Relaxed structures: ReSTe

Films of ReSTe with (001) faces were cut to different thicknesses. Each has the bulk's composition, and bare surfaces. The in-plane lattice was held at the bulk's, and all atoms relaxed.

The (001) surface of ReSTe (F-43m), 5.0 Å film, relaxed in PBEsol (VASP):
12
Lattice="7.0931 0 0 0 7.0931 0 0 0 15.6137" pbc="T T F"
Te 0 1.995 6.15
Te 0 5.098 6.15
S 3.547 1.733 6.494
S 3.547 5.36 6.494
Re 2.146 3.547 6.86
Re 4.948 3.547 6.86
Re 3.547 2.146 8.753
Re 3.547 4.948 8.753
S 1.733 3.547 9.12
S 5.36 3.547 9.12
Te 1.995 0 9.464
Te 5.098 0 9.464

The (001) surface of ReSTe (F-43m), 10.0 Å film, relaxed in PBEsol (VASP):
24
Lattice="7.0931 0 0 0 7.0931 0 0 0 20.6292" pbc="T T F"
Te 0 1.987 6.258
Te 0 5.106 6.258
S 3.547 1.747 6.496
S 3.547 5.347 6.496
Re 2.145 3.547 6.927
Re 4.948 3.547 6.927
Re 3.547 2.155 8.828
Re 3.547 4.938 8.828
Te 1.805 0 9.04
Te 5.288 0 9.04
S 1.701 3.547 9.159
S 5.392 3.547 9.159
S 0 1.846 11.47
S 0 5.247 11.47
Te 3.547 1.742 11.589
Te 3.547 5.351 11.589
Re 1.391 0 11.801
Re 5.702 0 11.801
Re 0 1.401 13.702
Re 0 5.692 13.702
S 1.8 0 14.133
S 5.293 0 14.133
Te 1.56 3.547 14.371
Te 5.533 3.547 14.371

The (001) surface of ReSTe (F-43m), 15.0 Å film, relaxed in PBEsol (VASP):
36
Lattice="7.0931 0 0 0 7.0931 0 0 0 25.6447" pbc="T T F"
Te 0 1.97 6.221
Te 0 5.123 6.221
S 3.547 1.741 6.486
S 3.547 5.352 6.486
Re 2.145 3.547 6.901
Re 4.948 3.547 6.901
Re 3.547 2.153 8.817
Re 3.547 4.94 8.817
Te 1.792 0 9.075
Te 5.301 0 9.075
S 1.701 3.547 9.131
S 5.392 3.547 9.131
S 0 1.844 11.504
S 0 5.249 11.504
Te 3.547 1.734 11.572
Te 3.547 5.359 11.572
Re 1.386 0 11.85
Re 5.707 0 11.85
Re 0 1.386 13.795
Re 0 5.707 13.795
S 1.844 0 14.14
S 5.249 0 14.14
Te 1.734 3.547 14.073
Te 5.359 3.547 14.073
S 3.547 1.701 16.514
S 3.547 5.392 16.514
Te 0 1.792 16.57
Te 0 5.301 16.57
Re 2.153 3.547 16.828
Re 4.94 3.547 16.828
Re 3.547 2.145 18.743
Re 3.547 4.948 18.743
S 1.741 3.547 19.158
S 5.352 3.547 19.158
Te 1.97 0 19.424
Te 5.123 0 19.424
